Relaxed structures: Pb2TiVO6

In Pb2TiVO6, every V atom was replaced by Cr, Mn, Nb or Ta. Each began in the structure of Pb2TiVO6, and the atoms and the lattice relaxed within its symmetry.

Pb2TiCrO6 (P4/mmm), spin-polarized, unstable to distortion according to a learned potential, relaxed in LDA (GPAW):
{"group": "P4/mmm", "cell": {"a": 3.835, "c": 7.681}, "sites": [["Cr", "1c", 0.5, 0.5, 0], ["O", "2e", 0, 0.5, 0.5], ["O", "2f", 0, 0.5, 0], ["O", "2h", 0.5, 0.5, 0.2446], ["Pb", "2g", 0, 0, 0.2452], ["Ti", "1d", 0.5, 0.5, 0.5]]}

Pb2TiMnO6 (P4/mmm), spin-polarized, unstable to distortion according to a learned potential, relaxed in LDA (GPAW):
{"group": "P4/mmm", "cell": {"a": 3.847, "c": 7.613}, "sites": [["Mn", "1c", 0.5, 0.5, 0], ["O", "2e", 0, 0.5, 0.5], ["O", "2f", 0, 0.5, 0], ["O", "2h", 0.5, 0.5, 0.2423], ["Pb", "2g", 0, 0, 0.2422], ["Ti", "1d", 0.5, 0.5, 0.5]]}

Pb2TiNbO6 (P4/mmm), relaxed in LDA (GPAW):
{"group": "P4/mmm", "cell": {"a": 3.943, "c": 7.885}, "sites": [["Nb", "1c", 0.5, 0.5, 0], ["O", "2e", 0, 0.5, 0.5], ["O", "2f", 0, 0.5, 0], ["O", "2h", 0.5, 0.5, 0.2516], ["Pb", "2g", 0, 0, 0.2683], ["Ti", "1d", 0.5, 0.5, 0.5]]}

Pb2TiTaO6 (P4/mmm), relaxed in LDA (GPAW):
{"group": "P4/mmm", "cell": {"a": 3.95, "c": 7.907}, "sites": [["O", "2e", 0, 0.5, 0.5], ["O", "2f", 0, 0.5, 0], ["O", "2h", 0.5, 0.5, 0.2503], ["Pb", "2g", 0, 0, 0.2728], ["Ta", "1c", 0.5, 0.5, 0], ["Ti", "1d", 0.5, 0.5, 0.5]]}

Pb2TiNbO6 (P4/mmm), held on the lattice of Pb2TiVO6, relaxed in LDA (GPAW):
{"group": "P4/mmm", "cell": {"a": 3.846, "c": 7.708}, "sites": [["Nb", "1c", 0.5, 0.5, 0], ["O", "2e", 0, 0.5, 0.5], ["O", "2f", 0, 0.5, 0], ["O", "2h", 0.5, 0.5, 0.2524], ["Pb", "2g", 0, 0, 0.2663], ["Ti", "1d", 0.5, 0.5, 0.5]]}
